Orthorhombic Zn2Al3GaSe4S4 from first principles

This crystal was built from ZnGa2Se4 (P-42m) by making a 2 + 2 superlattice of Se and S (001) planes, then replacing 75% of the Ga by Al in an ordered pattern.

The geometry is from PBEsol (VASP, 450 eV cutoff) under symmetry constraints. Single-point runs followed with the hybrid HSE06 (VASP). Values from the machine-learned potential SevenNet-l3i5 and MS1 (VASP) follow a separate relaxation.

Computing times, on virtual CPUs of a shared Intel Xeon server
Method | k-points | One run
PBEsol (VASP) | 5×5×2 | 3 min on 1 CPU
MS1 (VASP) | 5×5×2 | 3.3 min on 6 CPUs
HSE06 (VASP) | 3×3×1 | 3.2 min on 2 CPUs
SevenNet-l3i5 | n/a | under 1 s on 1 CPU
One run is the wall time to compute the 14-atom cell from scratch, at fixed geometry with those k-points, plus any analysis of its bands, orbitals and charges, which differs between methods.

The formation energy's elemental references include the S8 molecule. MS1 is a meta-GGA “made simple”, with one fitted parameter. MS1 typically makes a semiconductor's gap 0.6 eV too narrow.

Property | Method and value
Band gap (eV) | PBEsol gives 1.85, HSE06 gives 2.95, MS1 gives 2.37
Formation energy (eV/atom) | PBEsol gives −0.845, SevenNet-l3i5 gives −0.867, MS1 gives −0.916
Volume per atom (Å³) | PBEsol gives 21.71, SevenNet-l3i5 gives 22.89, MS1 gives 22.55
Bulk modulus (GPa) | PBEsol gives 52, SevenNet-l3i5 gives 47
Harmonic-mean electron mass (m_e) | PBEsol gives 0.243, MS1 gives 0.271
Harmonic-mean hole mass (m_e) | PBEsol gives 0.80, MS1 gives 0.85

In PBEsol the gap is indirect; the valence edge is mainly Se p.

At 0 K, PBEsol finds no imaginary vibration at the zone centre. Its PBEsol energy of mixing from ZnGa2Se2S2 and ZnAl2Se2S2 in the P-42m structure is −9 meV/atom.

The crystal is orthorhombic, P222 (No. 16), with a = 5.279 Å, b = 5.298 Å, c = 10.868 Å. Its sites are Zn 2q (0, 0, 0.2399); Al 1b (1/2, 0, 0), 1f (1/2, 0, 1/2), 1c (0, 1/2, 0); Ga 1g (0, 1/2, 1/2); S 4u (0.739, 0.261, 0.1210); Se 4u (0.274, 0.271, 0.3616). Zn has 2 S at 2.34 and 2 Se at 2.43 Å; Ga has 4 Se at 2.41 Å.